Relaxed structures: GaB4N2P3

In GaB4N2P3, every Ga atom was replaced by Al or In. Each began in the structure of GaB4N2P3, and the atoms and the lattice relaxed within its symmetry.

GaB4N2P3 (R3m), unstable to distortion according to a learned potential, relaxed in rev-vdW-DF2 (VASP):
{"group": "R3m", "cell": {"a": 2.869, "c": 45.843}, "sites": [["B", "3a", 0, 0, 0.0027], ["B", "3a", 0, 0, 0.2162], ["B", "3a", 0, 0, 0.381], ["B", "3a", 0, 0, 0.6091], ["Ga", "3a", 0, 0, 0.7692], ["N", "3a", 0, 0, 0.3465], ["N", "3a", 0, 0, 0.7242], ["P", "3a", 0, 0, 0.1743], ["P", "3a", 0, 0, 0.5671], ["P", "3a", 0, 0, 0.9596]]}

AlB4N2P3 (R3m), unstable to distortion according to a learned potential, relaxed in rev-vdW-DF2 (VASP):
{"group": "R3m", "cell": {"a": 2.876, "c": 44.58}, "sites": [["Al", "3a", 0, 0, 0.229], ["B", "3a", 0, 0, 0.3915], ["B", "3a", 0, 0, 0.6171], ["B", "3a", 0, 0, 0.7858], ["B", "3a", 0, 0, 0.9966], ["N", "3a", 0, 0, 0.2731], ["N", "3a", 0, 0, 0.6523], ["P", "3a", 0, 0, 0.0408], ["P", "3a", 0, 0, 0.4348], ["P", "3a", 0, 0, 0.829]]}

InB4N2P3 (R3m), unstable to distortion according to a learned potential, relaxed in r2SCAN+rVV10 (VASP):
{"group": "R3m", "cell": {"a": 2.899, "c": 46.079}, "sites": [["B", "3a", 0, 0, 0.3907], ["B", "3a", 0, 0, 0.6205], ["B", "3a", 0, 0, 0.7826], ["B", "3a", 0, 0, 0.9983], ["In", "3a", 0, 0, 0.2284], ["N", "3a", 0, 0, 0.2772], ["N", "3a", 0, 0, 0.6545], ["P", "3a", 0, 0, 0.041], ["P", "3a", 0, 0, 0.4325], ["P", "3a", 0, 0, 0.8242]]}

InB4N2P3 (R3m), unstable to distortion according to a learned potential, relaxed in rev-vdW-DF2 (VASP):
{"group": "R3m", "cell": {"a": 2.906, "c": 46.281}, "sites": [["B", "3a", 0, 0, 0.3907], ["B", "3a", 0, 0, 0.6205], ["B", "3a", 0, 0, 0.7826], ["B", "3a", 0, 0, 0.9983], ["In", "3a", 0, 0, 0.2284], ["N", "3a", 0, 0, 0.2775], ["N", "3a", 0, 0, 0.6545], ["P", "3a", 0, 0, 0.0409], ["P", "3a", 0, 0, 0.4324], ["P", "3a", 0, 0, 0.8242]]}
